TaMoCr2C2 (Pm)

This crystal was built from WMoCr2C2 (Pm; itself made from W2C by substitution) by replacing W by Ta.

How was it computed?
Structure relaxed by r2SCAN in our DFT code. Relaxed separately: the hybrid HSE06 (our DFT code), PBEsol (our DFT code) and the machine-learned potential SevenNet-l3i5.

Computing times, on virtual CPUs of a shared AMD EPYC server
Method | k-points | One run
r2SCAN (our DFT code) | 9×14×8 | 2.4 min on 1 CPU
PBEsol (our DFT code) | 9×14×8 | 83 s on 1 CPU
rMS-RPBEl (VASP) | 9×14×8 | not given
r2SCAN (our DFT code, second run) | 9×14×8 | 86 s on 1 CPU
HSE03 (our DFT code) | 7×11×7 | 78 s on 4 CPUs
HSE06 (our DFT code) | 7×11×7 | 87 s on 4 CPUs
SevenNet-l3i5 | n/a | under 1 s on 1 CPU
One run is the wall time to compute the 6-atom cell from scratch, at fixed geometry with those k-points, plus any analysis of its bands, orbitals and charges, which differs between methods.

The properties listed below are for a state with no moment on Cr. The formation energy's elemental references include diamond-cubic C. HSE06 tends to make a metal's bands too wide and its moments too large, so a GGA is often nearer to measurement. The density of states is a broadened average over interpolated bands, and can be 20% or more from the value at the Fermi level itself.

Where are the atoms?
The crystal is monoclinic (Pm). Its primitive cell in extended XYZ format, in Å:
6
Lattice="4.61 0 0.1919 0 2.9428 0 0.2137 0 5.069" pbc="T T T"
C 4.788 0 5.242
C 2.436 1.471 2.655
Cr 3.515 0 1.901
Cr 1.305 0 3.369
Mo 3.635 1.471 4.361
Ta 1.203 1.471 0.885

What does the calculation predict?
Property | r2SCAN | HSE06 | PBEsol | SevenNet-l3i5
Formation energy (eV/atom) | −0.148 | 0.154 | −0.250 | −0.207
Volume per atom (Å³) | 11.44 | 11.23 | 11.27 | 11.73
Bulk modulus (GPa) | 286 | 299 | 291 | 260
Density of states at E_F (states/eV per atom) | 0.74 | 0.51 | 0.75 | n/a
Shear modulus (GPa) | 143 | 149 | 149 | 78
Debye temperature from elasticity (K) | 563 | 572 | 573 | 422
Highest phonon at Γ (cm⁻¹) | n/a | 774 | 760 | 703

It has no band gap in r2SCAN, and the states at the Fermi level are mainly Cr d. It has none in HSE03 or HSE06 either.

What is known of its stability?
At 0 K, PBEsol finds no imaginary vibration at the zone centre.